Trigonal GeSn2S3Se3 from first principles

This crystal was modelled from TiSn2S3Se3 (R3; itself made from SnS2 by substitution) by replacing Ti by Ge.

Method
Structure relaxed by r2SCAN+D3(BJ) in our DFT code. Relaxed separately: the hybrid HSE06+D3(BJ) (our DFT code) and rVV10 (our DFT code).

Computing times, on virtual CPUs of a shared AMD EPYC server
Method | k-points | One run
r2SCAN+D3(BJ) (our DFT code) | 6×6×6 | 3 min on 1 CPU
rVV10 (our DFT code) | 6×6×6 | 70 s on 1 CPU
r2SCAN (VASP) | 6×6×6 | not given
OFR2 (VASP) | 6×6×6 | not given
HISS (our DFT code) | 3×3×3 | 3 min on 1 CPU
HSE06+D3(BJ) (our DFT code) | 6×6×6 | 2.9 min on 6 CPUs
One run is the wall time to compute the 9-atom cell from scratch, at fixed geometry with those k-points, plus any analysis of its bands, orbitals and charges, which differs between methods.

The formation energy's elemental references include the S8 molecule. HSE06+D3(BJ) (our DFT code): In tests on layered crystals, this functional made a layer's own lattice about 1% too small, and put the layers about 3% too close.

Properties
Band gap (eV): r2SCAN+D3(BJ) gives 0.92, HSE06+D3(BJ) gives 1.32, rVV10 gives 0.35
Formation energy (eV/atom): r2SCAN+D3(BJ) gives −0.409, HSE06+D3(BJ) gives −0.430, rVV10 gives −0.304
Volume per atom (Å³): r2SCAN+D3(BJ) gives 23.49, HSE06+D3(BJ) gives 22.13, rVV10 gives 24.18
Harmonic-mean electron mass (m_e): r2SCAN+D3(BJ) gives 0.372, HSE06+D3(BJ) gives 0.318, rVV10 gives 0.312
Harmonic-mean hole mass (m_e): rVV10 gives 0.72
Highest TO phonon at Γ (cm⁻¹): r2SCAN+D3(BJ) gives 334, rVV10 gives 298

In r2SCAN+D3(BJ) the gap is indirect; the valence edge is mainly Se p and S p; the conduction edge is mainly Se p, S p and Sn s.

Stability
At 0 K, r2SCAN+D3(BJ) finds no imaginary vibration at the zone centre.

Structure
{"space_group": "R3 (No. 146, hexagonal axes)", "abc_angstrom": [6.349, 6.349, 18.163], "angles": [90, 90, 120], "sites": [["S", "9b", 0.3506, 0.3317, 0.0806], ["Ge", "3a", 0, 0, 0.668], ["Se", "9b", 0.0152, 0.3468, 0.2501], ["Sn", "3a", 0, 0, 0.0027], ["Sn", "3a", 0, 0, 0.3371]]}

Sn has 3 S at 2.59 and 3 Se at 2.67 Å; Ge has 3 S at 2.47 and 3 Se at 2.54 Å.